Computed properties of CsRbAgAsCl6 (F-43m)

This crystal was derived from Cs2AgSbCl6 (Fm-3m) by replacing 50% of the Cs by Rb in an ordered pattern, then replacing Sb by As.

r2SCAN: meta-GGA DFT (VASP), gave the structure
HSE06: hybrid DFT (VASP), at the r2SCAN geometry
PBEsol: plane-wave DFT (VASP), relaxed for itself
MACE-MPA-0: machine-learned potential, relaxed for itself

Computing times, on virtual CPUs of a shared Intel Xeon server
Method | k-points | One run
r2SCAN (VASP) | 5×5×5 | 3.7 min on 1 CPU
PBEsol (VASP) | 5×5×5 | 93 s on 1 CPU
TPSS (VASP) | 5×5×5 | 3.6 min on 1 CPU
HSE06 (VASP) | 3×3×3 | 4.5 min on 6 CPUs
MACE-MPA-0 | n/a | under 1 s on 1 CPU
One run is the wall time to compute the 10-atom cell from scratch, at fixed geometry with those k-points, plus any analysis of its bands, orbitals and charges, which differs between methods.

The crystal is cubic (F-43m). Its primitive cell in extended XYZ format, in Å:
10
Lattice="-3.6664 5.1851 3.6664 0 0 7.3328 3.6664 5.1851 3.6664" pbc="T T T"
Cl -1.896 5.185 5.437
Cl 0 7.866 7.333
Cl 1.896 5.185 9.229
Cl 1.896 5.185 5.437
Cl -1.896 5.185 9.229
Cl 0 2.504 7.333
Ag 0 5.185 7.333
As 0 0 0
Rb 0 2.593 3.666
Cs 0 7.778 10.999

Ag has 6 Cl at 2.68 Å; As has 6 Cl at 2.50 Å.

At 0 K, MACE-MPA-0 finds a vibration that is very soft or unstable.

Property | Method and value
Band gap (eV) | r2SCAN gives 1.45, HSE06 gives 2.08, PBEsol gives 1.01
Formation energy (eV/atom) | r2SCAN gives −1.394, PBEsol gives −1.249, MACE-MPA-0 gives −1.313
Volume per atom (Å³) | r2SCAN gives 27.88, PBEsol gives 26.92, MACE-MPA-0 gives 29.41
Bulk modulus (GPa) | MACE-MPA-0 gives 24
Harmonic-mean electron mass (m_e) | r2SCAN gives 0.349, PBEsol gives 0.334
Harmonic-mean hole mass (m_e) | r2SCAN gives 0.39, PBEsol gives 0.36

In r2SCAN the gap is indirect; the valence edge is mainly Cl p and Ag d; the conduction edge is mainly As p and Ag s.